Orthorhombic SbPO4 from first principles

This crystal was modelled from BiPO4 (P21/m) by replacing Bi by Sb.

Structure relaxed by HSE06 in our DFT code. Relaxed separately: r2SCAN (our DFT code) and the machine-learned potential MACE-MPA-0.

Computing times, on virtual CPUs of a shared AMD EPYC server
Method | k-points | One run
HSE06 (our DFT code) | 6×4×6 | 61 s on 4 CPUs
HSE06 (VASP) | 4×2×4 | not given
r2SCAN (our DFT code) | 6×4×6 | 36 s on 1 CPU
r2SCAN+rVV10 (our DFT code) | 6×4×6 | 31 s on 1 CPU
DD-r2SCANH (VASP) | 3×2×3 | not given
HSE06+BSE (VASP) | 5×3×5 | not given
MACE-MPA-0 | n/a | under 1 s on 1 CPU
One run is the wall time to compute the 12-atom cell from scratch, at fixed geometry with those k-points, plus any analysis of its bands, orbitals and charges, which differs between methods. One run of DD-r2SCANH (VASP) leaves out the run for its permittivity. Semilocal runs correct the energies, forces and stresses of HSE06 (VASP) for a coarse k-mesh, and a single run's time leaves them out. The time of a method with +BSE in its name includes its semilocal bands and screening, but not the run whose gap it borrows.

A machine-learned potential finds that this structure, once disturbed, distorts and gains at least 17 meV per atom. Spin-orbit coupling is left out of the properties listed below, though the crystal holds Sb. The formation energy's elemental references include orthorhombic P.

The crystal is orthorhombic (Cmcm). Its primitive cell in POSCAR format:
SbPO4
1.0
4.7711 0 0.1975
0 7.4658 0
-0.3381 0 4.7632
O P Sb
8 2 2
Direct
0.3657 0.75 0.7259
0.6343 0.25 0.2741
0.7259 0.75 0.3657
0.2741 0.25 0.6343
0.1649 0.0928 0.1649
0.8351 0.9072 0.8351
0.8351 0.5928 0.8351
0.1649 0.4072 0.1649
0.6776 0.75 0.6776
0.3224 0.25 0.3224
0.0994 0.75 0.0994
0.9006 0.25 0.9006

Method | Band gap (eV) | Formation energy (eV/atom) | Volume per atom (Å³) | Harmonic-mean electron mass (m_e)
HSE06 | 4.97 | −1.885 | 14.18 | n/a
r2SCAN | 4.23 | −1.969 | 13.87 | 0.952
MACE-MPA-0 | n/a | −2.035 | 15.01 | n/a

In HSE06 the gap is indirect. r2SCAN+rVV10 in our DFT code disagrees on the harmonic-mean electron mass, giving 0.684 m_e. PBEsol in our DFT code disagrees on the harmonic-mean electron mass, giving 0.685 m_e. Excitons were added by the Bethe-Salpeter equation (HSE06+BSE, in VASP), on PBEsol bands moved rigidly to the gap of HSE06. In tests, such excitons' binding energies lay up to 35% above those of published calculations. The ions are held still. In a polar crystal their screening weakens the real binding, at times severalfold if it is well under 1 eV. The equation's k-mesh and limited bands can put its refractive index 5% off, or 10% near the absorption edge. HSE06's gap is often 1 to 3 eV too narrow in a wide-gap crystal, and about 1 eV in a thin film, which puts the excitons too low by as much, and an index up to 15% too high. In HSE06+BSE, the lowest direct exciton's binding energy is 0.69 eV, the lowest bright exciton's energy is 4.49 eV and the mean refractive index at 589 nm is 2.10. The binding energy counts from the smallest direct gap, and that exciton is bright.

A sample of this composition has been made, with a cell that fits P21/m (Pereira et al., 2019).

At 0 K, PBEsol in our DFT code finds a vibration that is very soft or unstable.